Orthorhombic LaZn2GaGe from first principles

The starting structure is a calculated one from the Alexandria database (agm005002948).

Structure relaxed by r2SCAN in our DFT code. Relaxed separately: PBEsol (our DFT code).

Computing times, on virtual CPUs of a shared AMD EPYC server
Method | k-points | One run
r2SCAN (our DFT code) | 9×9×9 | 80 s on 1 CPU
PBEsol (our DFT code) | 9×9×9 | 44 s on 1 CPU
v2-sregTM (VASP) | 9×9×9 | not given
rSCAN (GPAW) | 9×9×9 | not given
HSE06 (our DFT code) | 7×7×7 | 68 s on 4 CPUs
HSE12s+SOC (our DFT code) | 7×7×7 | 4.5 min on 12 CPUs
One run is the wall time to compute the 5-atom cell from scratch, at fixed geometry with those k-points, plus any analysis of its bands, orbitals and charges, which differs between methods.

The plasma energy is the unscreened one, from the bands' slopes on the Fermi surface, which was sampled on a fine grid of its own, and not on the k-mesh. It is not the plasmon's energy, which is shifted by transitions between bands. Among metals that have been measured, Drude fits to optical data mostly come within 10% of such values for simple and noble metals. They are up to about 40% lower for transition metals and their compounds, and lower still for strongly correlated ones. The mean over directions is a root mean square. The resistivity is only the part that phonons cause in a perfect, ordered crystal, by the Boltzmann equation with harmonic phonons and no thermal expansion. In tests, half of 74 compounds measured 1.1 to 2 times r2SCAN's value, or 1.2 to 2.1 times PBEsol's, in part from their defects. A quarter measured more, carbides often several times as much, and a few about a third less than was computed. The mean over directions is the inverse of the mean conductivity, and is near a polycrystal's value.

data_LaZn2GaGe
_symmetry_space_group_name_H-M 'Imm2'
_symmetry_Int_Tables_number 44
_cell_length_a 4.315
_cell_length_b 4.345
_cell_length_c 10.459
_cell_angle_alpha 90
_cell_angle_beta 90
_cell_angle_gamma 90
loop_
_atom_site_label
_atom_site_fract_x
_atom_site_fract_y
_atom_site_fract_z
Zn1 0 0 0.6293
Zn2 0.5 0 0.2495
Ga1 0 0.5 0.2506
Ge1 0 0 0.3946
La1 0 0 0.9998

Property | r2SCAN | PBEsol
Formation energy (eV/atom) | −0.531 | −0.503
Volume per atom (Å³) | 19.61 | 19.05
Resistivity from phonons at 300 K (mean over directions), in μΩ cm | 36.0 | 32.9
Drude plasma energy (mean over directions), in eV | 3.50 | 3.33

It has no band gap in r2SCAN. It has none in HSE06 or HSE12s+SOC either.

At 0 K, r2SCAN finds no imaginary vibration in a supercell of 135 atoms.